SiZrCrN3 (P3m1)

SiZrCrN3 was built from HfZrCrN3 (P3m1; itself made from HfN by substitution) by replacing Hf by Si.

PBE: plane-wave DFT, gave the structure
MACE-MPA-0: machine-learned potential, relaxed for itself

Computing times, on virtual CPUs of a shared Intel Xeon (Granite Rapids) server
Method | k-points | One run
PBE | 13×13×3 | 1.9 min on 2 CPUs
HSE06 | 7×7×2 | 2 min on 6 CPUs
MACE-MPA-0 | n/a | under 1 s on 1 CPU
One run is the wall time to compute the 12-atom cell from scratch, at fixed geometry with those k-points, plus any analysis of its bands, orbitals and charges, which differs between methods.

The density of states is a broadened average over interpolated bands, and can be 20% or more from the value at the Fermi level itself. Bulk SiZrCrN3 was computed with one antiparallel order, which can lower its symmetry. At its relaxed geometry under PBE, the parallel order ends about 25 meV per magnetic atom higher, and no other order was tried.

The crystal is trigonal, P3m1 (No. 156), with a = 2.920 Å, c = 7.837 Å. Its sites are N 1c (2/3, 1/3, 0.860), 1a (0, 0, 0.537), 1b (1/3, 2/3, 0.118); Cr 1b (1/3, 2/3, 0.661); Zr 1c (2/3, 1/3, 0.337); Si 1a (0, 0, 0.987).

At 0 K, MACE-MPA-0 finds no imaginary vibration in a supercell of 48 atoms.

Property | PBE | MACE-MPA-0
Formation energy (eV/atom) | −0.692 | −0.698
Volume per atom (Å³) | 9.64 | 9.57
Bulk modulus (GPa) | n/a | 191
Density of states within 0.4 eV of E_F (states/eV per atom) | 0.24 | n/a

It has no band gap in PBE, and the states at the Fermi level are mainly Zr d and Cr d.